Computed properties of AgAu2TlTiS4 (P-42m)

AgAu2TlTiS4 was modelled from Ag3TlTiS4 (P-43m) by replacing 66.7% of the Ag by Au in an ordered pattern.

How was it computed?
Our DFT code relaxed the cell in r2SCAN, with our DFT code's soft PAW datasets, plane waves to 500 eV, Gaussian smearing of 0.02 eV. That geometry also served for G0W0@r2SCAN (VASP). A copy was also relaxed with PBEsol (our DFT code).

Computing times, on virtual CPUs of a shared AMD EPYC server
Method | k-points | One run
r2SCAN (our DFT code) | 4×4×4 | 44 s on 1 CPU
PBEsol (our DFT code) | 4×4×4 | 20 s on 1 CPU
HSE06 (VASP) | 3×3×3 | not given
G0W0@r2SCAN (VASP) | 2×2×2 | not given
evGW@r2SCAN (VASP) | 2×2×2 | not given
One run is the wall time to compute the 9-atom cell from scratch, at fixed geometry with those k-points, plus any analysis of its bands, orbitals and charges, which differs between methods.

A machine-learned potential finds that this structure, once disturbed, distorts and gains at least 14 meV per atom. The G0W0@r2SCAN gap is rough, as its basis and k-mesh aren't fully converged. Spin-orbit coupling is left out of the properties listed below, though the crystal holds Tl. The formation energy's elemental references include the S8 molecule.

What does the calculation predict?
Method | Band gap (eV) | Formation energy (eV/atom) | Volume per atom (Å³) | Mean static permittivity
r2SCAN | 1.20 | −0.568 | 25.25 | n/a
G0W0@r2SCAN | 1.75 | n/a | n/a | n/a
PBEsol | 1.03 | −0.481 | 24.12 | 10.7

In r2SCAN the gap is indirect; the valence edge is mainly S p and Au d. evGW@r2SCAN tends to overestimate gaps. The self-consistent evGW@r2SCAN in the program VASP gives a band gap of 1.95 eV.

What is known of its stability?
At 0 K, r2SCAN finds a vibration that is very soft or unstable, though PBEsol finds no imaginary vibration at the zone centre.

Where are the atoms?
The crystal is tetragonal (P-42m). Its primitive cell in POSCAR format:
AgAu2TlTiS4
1.0
6.0323 0 0
0 6.2447 0
0 0 6.0323
S Ti Au Ag Tl
4 1 2 1 1
Direct
0.2809 0.2857 0.2809
0.2809 0.7143 0.7191
0.7191 0.7143 0.2809
0.7191 0.2857 0.7191
0.5 0.5 0.5
0 0.5 0.5
0.5 0.5 0
0.5 0 0.5
0 0 0